Relaxed structures: Cu3PtZn

In Cu3PtZn, a fraction x of the Cu atoms was replaced by Ru. Every composition used one cell of 10 atoms with 6 of these sites, and the atoms and the lattice relaxed.

Cu2RuPtZn (C2), relaxed in PBEsol:
{"group": "C2", "cell": {"a": 4.558, "b": 13.185, "c": 4.548, "beta": 108.08}, "sites": [["Cu", "2a", 0, 0.752, 0], ["Cu", "2a", 0, 0.9518, 0], ["Cu", "2b", 0, 0.0467, 0.5], ["Cu", "2b", 0, 0.4488, 0.5], ["Pt", "2a", 0, 0.1503, 0], ["Pt", "2b", 0, 0.8511, 0.5], ["Ru", "2a", 0, 0.5509, 0], ["Ru", "2b", 0, 0.2475, 0.5], ["Zn", "2a", 0, 0.3549, 0], ["Zn", "2b", 0, 0.6461, 0.5]]}

Cu2RuPtZn (C2), relaxed in HSE06:
{"group": "C2", "cell": {"a": 4.582, "b": 13.326, "c": 4.568, "beta": 107.04}, "sites": [["Cu", "2a", 0, 0.7522, 0], ["Cu", "2a", 0, 0.9533, 0], ["Cu", "2b", 0, 0.0458, 0.5], ["Cu", "2b", 0, 0.4469, 0.5], ["Pt", "2a", 0, 0.1521, 0], ["Pt", "2b", 0, 0.8501, 0.5], ["Ru", "2a", 0, 0.5518, 0], ["Ru", "2b", 0, 0.2461, 0.5], ["Zn", "2a", 0, 0.3562, 0], ["Zn", "2b", 0, 0.6456, 0.5]]}

CuRu2PtZn (C2/c), relaxed in PBEsol:
{"group": "C2/c", "cell": {"a": 4.589, "b": 13.294, "c": 4.709, "beta": 111.33}, "sites": [["Cu", "4e", 0, 0.4503, 0.25], ["Pt", "4e", 0, 0.151, 0.75], ["Ru", "4e", 0, 0.0491, 0.25], ["Ru", "4e", 0, 0.2438, 0.25], ["Zn", "4e", 0, 0.3565, 0.75]]}

CuRu2PtZn (C2/c), relaxed in HSE06:
{"group": "C2/c", "cell": {"a": 4.671, "b": 13.168, "c": 4.823, "beta": 112.58}, "sites": [["Cu", "4e", 0, 0.4487, 0.25], ["Pt", "4e", 0, 0.1531, 0.75], ["Ru", "4e", 0, 0.0519, 0.25], ["Ru", "4e", 0, 0.2347, 0.25], ["Zn", "4e", 0, 0.3572, 0.75]]}

CuRu5Pt2Zn2 (C2), relaxed in PBEsol:
{"group": "C2", "cell": {"a": 4.659, "b": 13.261, "c": 4.715, "beta": 111.74}, "sites": [["Cu", "2b", 0, 0.548, 0.5], ["Pt", "2a", 0, 0.8469, 0], ["Pt", "2b", 0, 0.1541, 0.5], ["Ru", "2a", 0, 0.0479, 0], ["Ru", "2a", 0, 0.2459, 0], ["Ru", "2a", 0, 0.451, 0], ["Ru", "2b", 0, 0.7549, 0.5], ["Ru", "2b", 0, 0.9484, 0.5], ["Zn", "2a", 0, 0.6471, 0], ["Zn", "2b", 0, 0.356, 0.5]]}

CuRu5Pt2Zn2 (C2), relaxed in HSE06:
{"group": "C2", "cell": {"a": 4.697, "b": 13.271, "c": 4.755, "beta": 112.89}, "sites": [["Cu", "2b", 0, 0.5497, 0.5], ["Pt", "2a", 0, 0.8455, 0], ["Pt", "2b", 0, 0.1568, 0.5], ["Ru", "2a", 0, 0.0467, 0], ["Ru", "2a", 0, 0.2411, 0], ["Ru", "2a", 0, 0.4496, 0], ["Ru", "2b", 0, 0.7591, 0.5], ["Ru", "2b", 0, 0.9479, 0.5], ["Zn", "2a", 0, 0.646, 0], ["Zn", "2b", 0, 0.3577, 0.5]]}

Ru3PtZn (C2/c), relaxed in PBEsol:
{"group": "C2/c", "cell": {"a": 4.667, "b": 13.293, "c": 4.672, "beta": 109.75}, "sites": [["Pt", "4e", 0, 0.1515, 0.75], ["Ru", "4e", 0, 0.051, 0.25], ["Ru", "4e", 0, 0.249, 0.25], ["Ru", "4e", 0, 0.4553, 0.25], ["Zn", "4e", 0, 0.3493, 0.75]]}

Ru3PtZn (C2/c), relaxed in HSE06:
{"group": "C2/c", "cell": {"a": 4.671, "b": 13.301, "c": 4.681, "beta": 109.94}, "sites": [["Pt", "4e", 0, 0.1518, 0.75], ["Ru", "4e", 0, 0.0515, 0.25], ["Ru", "4e", 0, 0.247, 0.25], ["Ru", "4e", 0, 0.4561, 0.25], ["Zn", "4e", 0, 0.3493, 0.75]]}
